Relaxed structures: TaW2MoS8

One point defect at a time was put into TaW2MoS8: W vacancy (site 2 of 2); S-on-W antisite (site 2 of 2); Ta interstitial. The perfect cell has 36 atoms. Its lattice was held, and the atoms relaxed.

A neutral W vacancy (site 2 of 2) in TaW2MoS8 (P3m1), 36-atom cell, relaxed in PBE+D3(BJ) (VASP):
35
Lattice="4.7849 -2.7626 0 0 -5.5251 0 0 0 -24.099" pbc="T T T"
S 1.595 -4.604 -22.707
S 0 -1.842 -22.705
S 3.19 -1.842 -22.702
Ta 3.19 -5.525 -21.098
Ta 1.595 -2.762 -21.098
Ta 0 0 -21.098
S 1.595 -4.604 -19.493
S 0 -1.842 -19.492
S 3.19 -1.842 -19.49
S 3.19 -5.525 -16.614
S 1.595 -2.763 -16.614
S 0 0 -16.614
Mo 1.595 -4.604 -15.063
Mo 0 -1.842 -15.063
Mo 3.19 -1.842 -15.063
S 3.19 -5.525 -13.513
S 1.595 -2.763 -13.513
S 0 0 -13.513
S 1.595 -4.604 -10.604
S 0 -1.842 -10.606
S 3.19 -1.842 -10.605
W 3.19 -5.525 -9.044
W 1.595 -2.762 -9.044
W 0 0 -9.044
S 1.595 -4.604 -7.48
S 0 -1.842 -7.486
S 3.19 -1.842 -7.48
S 3.261 -5.482 -4.53
S 1.522 -2.723 -4.53
S 0.002 -0.083 -4.53
W 3.19 -1.842 -3.321
W 0 -1.842 -2.713
S 3.195 -5.613 -1.502
S 1.669 -2.715 -1.502
S 4.707 -2.723 -1.502

A neutral S-on-W antisite (site 2 of 2) in TaW2MoS8 (P3m1), 36-atom cell, relaxed in PBE+D3(BJ) (VASP):
36
Lattice="4.7849 -2.7626 0 0 -5.5251 0 0 0 -24.099" pbc="T T T"
S 1.586 -4.6 -22.713
S 4.777 -4.598 -22.717
S 3.183 -1.838 -22.717
Ta 4.778 -8.282 -21.108
Ta 3.184 -5.519 -21.11
Ta 1.59 -2.757 -21.11
S 3.183 -7.361 -19.504
S 1.589 -4.598 -19.503
S 4.778 -4.599 -19.504
S 3.165 -5.53 -16.611
S 1.57 -2.768 -16.611
S 4.76 -2.768 -16.611
Mo 1.57 -4.61 -15.059
Mo 4.76 -4.609 -15.059
Mo 3.165 -1.847 -15.059
S 3.165 -5.53 -13.508
S 1.57 -2.768 -13.508
S 4.76 -2.768 -13.508
S 1.562 -4.614 -10.571
S 4.752 -4.614 -10.572
S 3.157 -1.851 -10.572
W 3.157 -5.535 -9.009
W 1.562 -2.772 -9.009
W 4.751 -2.773 -9.008
S 1.562 -4.614 -7.448
S 4.752 -4.613 -7.446
S 3.158 -1.852 -7.446
S 4.705 -2.799 -4.568
S 3.192 -5.623 -4.543
S 1.503 -2.698 -4.543
W 4.727 -4.565 -2.988
S 2.182 -4.256 -2.969
W 3.186 -1.898 -2.988
S 3.2 -5.623 -1.421
S 4.716 -2.793 -1.424
S 1.507 -2.691 -1.421

A neutral Ta interstitial in TaW2MoS8 (P3m1), 36-atom cell, relaxed in PBE+D3(BJ) (VASP):
{"group": "P31m", "cell": {"a": 5.525, "c": 24.099}, "sites": [["Mo", "3c", 0, 0.3333, 0.3713], ["S", "1a", 0, 0, 0.3068], ["S", "1a", 0, 0, 0.4354], ["S", "2b", "1/3", "2/3", 0.3068], ["S", "2b", "1/3", "2/3", 0.4355], ["S", "3c", 0, 0.33, 0.5546], ["S", "3c", 0, 0.3332, 0.1893], ["S", "3c", 0, 0.3336, 0.0564], ["S", "3c", 0, 0.341, 0.6859], ["S", "3c", 0, 0.6593, 0.8135], ["S", "3c", 0, 0.6694, 0.9446], ["Ta", "1a", 0, 0, 0.1228], ["Ta", "1a", 0, 0, 0.7494], ["Ta", "2b", "1/3", "2/3", 0.1229], ["W", "1a", 0, 0, 0.6199], ["W", "1a", 0, 0, 0.8794], ["W", "2b", "1/3", "2/3", 0.619], ["W", "2b", "1/3", "2/3", 0.8802]]}
